ScTiCu2 (P4/mmm)

ScTiCu2 was modelled from ScVCu2 (P4/mmm; itself made from TiCu by substitution) by replacing V by Ti.

VASP relaxed the cell in PBEsol, with PBE PAW potentials (Sc_sv, Ti_sv, Cu), a 500 eV cutoff, Gaussian smearing of 0.1 eV. That geometry also served for LAK (VASP). A copy was also relaxed with the machine-learned potential PET-OMat-S.

Computing times, on virtual CPUs of a shared server
Method | k-points | One run
PBEsol (VASP) | 13×13×7 | 4.8 min on 1 CPU
LAK (VASP) | 13×13×7 | 8.1 min on 4 CPUs
PET-OMat-S | n/a | under 1 s on 1 CPU
One run is the wall time to compute the 4-atom cell from scratch, at fixed geometry with those k-points, plus any analysis of its bands, orbitals and charges, which differs between methods.

A machine-learned potential finds that this structure, once disturbed, distorts and gains at least 13 meV per atom. The density of states is a broadened average over interpolated bands, and can be 20% or more from the value at the Fermi level itself. The Fermi velocity is from interpolated bands, which at times puts it 10 to 20% too low. Bulk ScTiCu2 was computed with parallel spins. At its relaxed geometry under PBEsol, the lower of two antiparallel starts ends within 15 meV per magnetic atom, so the true order is left open.

Property | PBEsol | PET-OMat-S | LAK
Formation energy (eV/atom) | −0.138 | −0.148 | n/a
Spin moment per atom (μB) | 0.15 | n/a | 0.14
Volume per atom (Å³) | 15.29 | 15.87 | n/a
Bulk modulus (GPa) | n/a | 101 | n/a
Density of states at E_F (states/eV per atom) | 1.10 | n/a | 0.77
Mean Fermi velocity (10⁵ m/s) | 2.4 | n/a | 3.2

It has no band gap in PBEsol, and the states at the Fermi level are mainly Ti d and Sc d.

At 0 K, PET-OMat-S finds it unstable, with imaginary vibration in a supercell of 16 atoms (down to 50i cm⁻¹).

{"space_group": "P4/mmm (No. 123)", "abc_angstrom": [3.119, 3.119, 6.289], "angles": [90, 90, 90], "sites": [["Sc", "1c", 0.5, 0.5, 0], ["Ti", "1d", 0.5, 0.5, 0.5], ["Cu", "2g", 0, 0, 0.2783]]}